Relaxed structures: NbWCN

Shear strain was applied to NbWCN between [010] and [001]. The strain is the decrease of the right angle between them, in hundredths of a radian. Indices refer to the conventional cell of the ordered crystal (Pmm2). Only the atoms relaxed in the strained cells.

NbWCN (Pmm2), relaxed in r2SCAN (VASP):
{"group": "Pmm2", "cell": {"a": 2.859, "b": 2.943, "c": 5.122}, "sites": [["C", "1b", 0, 0.5, 0.1521], ["N", "1a", 0, 0, 0.6775], ["Nb", "1c", 0.5, 0, 0.3325], ["W", "1d", 0.5, 0.5, 0.838]]}

NbWCN (Pmm2), +2.25% shear strain between [010] and [001], relaxed in PBE (VASP):
{"group": "Pm", "cell": {"a": 2.947, "b": 2.863, "c": 5.119, "beta": 91.29}, "sites": [["C", "1a", 0.5001, 0, 0.845], ["N", "1a", 0.0016, 0, 0.3257], ["Nb", "1b", 0.9979, 0.5, 0.6674], ["W", "1b", 0.5004, 0.5, 0.162]]}

NbWCN (Pmm2), +2.25% shear strain between [010] and [001], relaxed in r2SCAN (VASP):
{"group": "Pm", "cell": {"a": 2.943, "b": 2.859, "c": 5.122, "beta": 91.29}, "sites": [["C", "1a", 0.5, 0, 0.8479], ["N", "1a", 0.0017, 0, 0.3226], ["Nb", "1b", 0.9977, 0.5, 0.6675], ["W", "1b", 0.5006, 0.5, 0.162]]}

NbWCN (Pmm2), +4.5% shear strain between [010] and [001], relaxed in PBE (VASP):
{"group": "Pm", "cell": {"a": 2.948, "b": 2.863, "c": 5.12, "beta": 92.58}, "sites": [["C", "1a", 0.5003, 0, 0.8449], ["N", "1a", 0.0033, 0, 0.3259], ["Nb", "1b", 0.9957, 0.5, 0.6673], ["W", "1b", 0.5007, 0.5, 0.1619]]}

NbWCN (Pmm2), +4.5% shear strain between [010] and [001], relaxed in r2SCAN (VASP):
{"group": "Pm", "cell": {"a": 2.944, "b": 2.859, "c": 5.123, "beta": 92.58}, "sites": [["C", "1a", 0.5, 0, 0.8479], ["N", "1a", 0.0035, 0, 0.3228], ["Nb", "1b", 0.9954, 0.5, 0.6675], ["W", "1b", 0.5011, 0.5, 0.1619]]}

NbWCN (Pmm2), +6.75% shear strain between [010] and [001], relaxed in PBE (VASP):
{"group": "Pm", "cell": {"a": 2.949, "b": 2.863, "c": 5.122, "beta": 93.87}, "sites": [["C", "1a", 0.5004, 0, 0.8449], ["N", "1a", 0.0049, 0, 0.3262], ["Nb", "1b", 0.9936, 0.5, 0.6672], ["W", "1b", 0.5011, 0.5, 0.1617]]}

NbWCN (Pmm2), +6.75% shear strain between [010] and [001], relaxed in r2SCAN (VASP):
{"group": "Pm", "cell": {"a": 2.944, "b": 2.859, "c": 5.125, "beta": 93.87}, "sites": [["C", "1a", 0.5, 0, 0.8478], ["N", "1a", 0.0053, 0, 0.323], ["Nb", "1b", 0.9931, 0.5, 0.6674], ["W", "1b", 0.5016, 0.5, 0.1618]]}
